Crystal record: P2TeO8 (Pnnm)

This crystal was modelled from P2WO8 (P21/c) by replacing W by Te.

PBE: plane-wave DFT (VASP), gave the structure
PET-OMat-S: machine-learned potential, relaxed for itself
r2SCAN: meta-GGA DFT (VASP), at the PBE geometry

Computing times, on virtual CPUs of a shared server
Method | k-points | One run
PBE (VASP) | 4×3×4 | 6.9 min on 2 CPUs
r2SCAN (VASP) | 4×3×4 | 4.6 min on 8 CPUs
PET-OMat-S | n/a | under 1 s on 1 CPU
One run is the wall time to compute the 22-atom cell from scratch, at fixed geometry with those k-points, plus any analysis of its bands, orbitals and charges, which differs between methods.

Spin-orbit coupling is left out of the properties listed below, though the crystal holds Te. The formation energy's elemental references include orthorhombic P.

Orthorhombic, Pnnm (No. 58), with a = 7.036 Å, b = 7.756 Å, c = 5.208 Å
O 8h (0.312, 0.437, 0.239), 4g (0.481, 0.185, 0), 4g (0.110, 0.232, 0)
P 4g (0.323, 0.305, 0)
Te 2a (0, 0, 0)

Te has 6 O at 1.96 Å; P has 4 O at 1.46 to 1.61 Å.

Band gap (eV): PBE gives 0.00, r2SCAN gives 0.37
Formation energy (eV/atom): PBE gives −1.505
Volume per atom (Å³): PBE gives 12.92, PET-OMat-S gives 12.89

It has no band gap in PBE.

At 0 K, PET-OMat-S finds it unstable, with imaginary vibration at the zone centre (down to 54i cm⁻¹).